Computed properties of WNbGe2Si2 (P4mm)

This crystal was built from WMoGe2Si2 (P4mm; itself made from WSi2 by substitution) by replacing Mo by Nb.

The geometry is from PBE (VASP, 500 eV cutoff) under symmetry constraints. Values from the machine-learned potential PET-MAD-S 1.6 follow a separate relaxation.

Computing times, on virtual CPUs of a shared server
Method | k-points | One run
PBE (VASP) | 11×11×5 | 2 min on 1 CPU
SCAN (VASP) | 11×11×5 | 2.7 min on 1 CPU
PET-MAD-S 1.6 | n/a | under 1 s on 1 CPU
One run is the wall time to compute the 6-atom cell from scratch, at fixed geometry with those k-points, plus any analysis of its bands, orbitals and charges, which differs between methods.

The plasma energy is the unscreened one, from the bands' slopes on the Fermi surface, which was sampled on a fine grid of its own, and not on the k-mesh. It is not the plasmon's energy, which is shifted by transitions between bands. Among metals that have been measured, Drude fits to optical data mostly come within 10% of such values for simple and noble metals. They are up to about 40% lower for transition metals and their compounds, and lower still for strongly correlated ones. The mean over directions is a root mean square, and can be far from the value in any one direction: here the values in the basal plane and along c differ by a factor of up to 1.9. Spin-orbit coupling can matter with W: in tests on metals with 5d elements, it lowered the plasma energy by 5% typically and 17% at most. The product ρλ of resistivity and mean free path follows from the Fermi surface alone, which was sampled on a fine grid of its own, and not on the k-mesh. It assumes one mean free path λ for all electrons, and gives neither ρ nor λ by itself. The smaller it is, the less resistivity a thin film's or wire's surfaces add. As a guide to real films it is rough: among metals that have been measured, fits to resistivity against thickness match it for some, and are larger for most, at times tenfold. The mean over directions is a harmonic one, and can be far from the value in any one direction: here the values in the basal plane and along c differ by a factor of up to 3.4. Spin-orbit coupling can matter with W: in tests on W and Pt, it raised ρλ by 10 to 25%.

The crystal is tetragonal (P4mm). Its primitive cell in POSCAR format:
WNbGe2Si2
1.0
3.3105 0 0
0 3.3105 0
0 0 8.2491
Si Ge Nb W
2 2 1 1
Direct
0 0 0.6664
0.5 0.5 0.1596
0 0 0.3311
0.5 0.5 0.8359
0.5 0.5 0.5034
0 0 0.0036

Method | Formation energy (eV/atom) | Volume per atom (Å³) | Drude plasma energy (mean over directions), in eV | Resistivity times mean free path, ρλ (mean over directions), in 10⁻¹⁶ Ω m²
PBE | −0.232 | 15.07 | 3.69 | 21.5
PET-MAD-S 1.6 | −0.196 | 14.72 | n/a | n/a

It has no band gap in PBE, and the states at the Fermi level are mainly W d and Nb d.

At 0 K, PET-MAD-S 1.6 finds no imaginary vibration in a supercell of 24 atoms.